Relaxed structures: InSbSeTe2

In a sheet of InSbSeTe2, every Sb atom was replaced by Sc, Ga or As. Each began in the structure of InSbSeTe2, and the atoms and the in-plane lattice relaxed within its symmetry.

A sheet of InScSeTe2, unstable to distortion according to a learned potential, relaxed in PBE:
10
Lattice="4.1286 0 0 0 7.5842 0 0 0 19.9186" pbc="T T F"
Te 0 4.443 6.539
Te 2.064 1.249 6.772
In 0 7.048 7.428
Sc 2.064 3.678 8.558
Se 2.064 6.055 9.796
Se 0 2.791 10.123
Sc 0 5.168 11.361
In 2.064 1.798 12.491
Te 0 0.013 13.147
Te 2.064 4.403 13.38

A sheet of InGaSeTe2, unstable to distortion according to a learned potential, relaxed in PBE (doubtful: the cell's symmetry or starting geometry may have kept it from a lower structure):
10
Lattice="3.9974 0 0 0 7.3966 0 0 0 19.7736" pbc="T T F"
Te 1.999 0.808 6.383
Te 0 4.7 6.675
Ga 1.999 3.167 7.543
In 0 7.238 8.343
Se 0 2.311 9.65
Se 1.999 6.316 10.124
In 1.999 1.39 11.431
Ga 0 5.461 12.23
Te 1.999 3.927 13.099
Te 0 0.423 13.391

A sheet of InGaSeTe2, held on the lattice of InSbSeTe2, relaxed in PBE:
10
Lattice="4.1989 0 0 0 7.3476 0 0 0 20.1835" pbc="T T F"
Te 0 4.734 6.294
Te 2.099 0.692 6.574
Ga 2.099 3.233 6.554
In 0 0.133 8.687
Se 2.099 6.21 9.983
Se 0 2.36 10.2
In 2.099 1.089 11.496
Te 0 0.53 13.609
Ga 0 5.338 13.629
Te 2.099 3.836 13.89
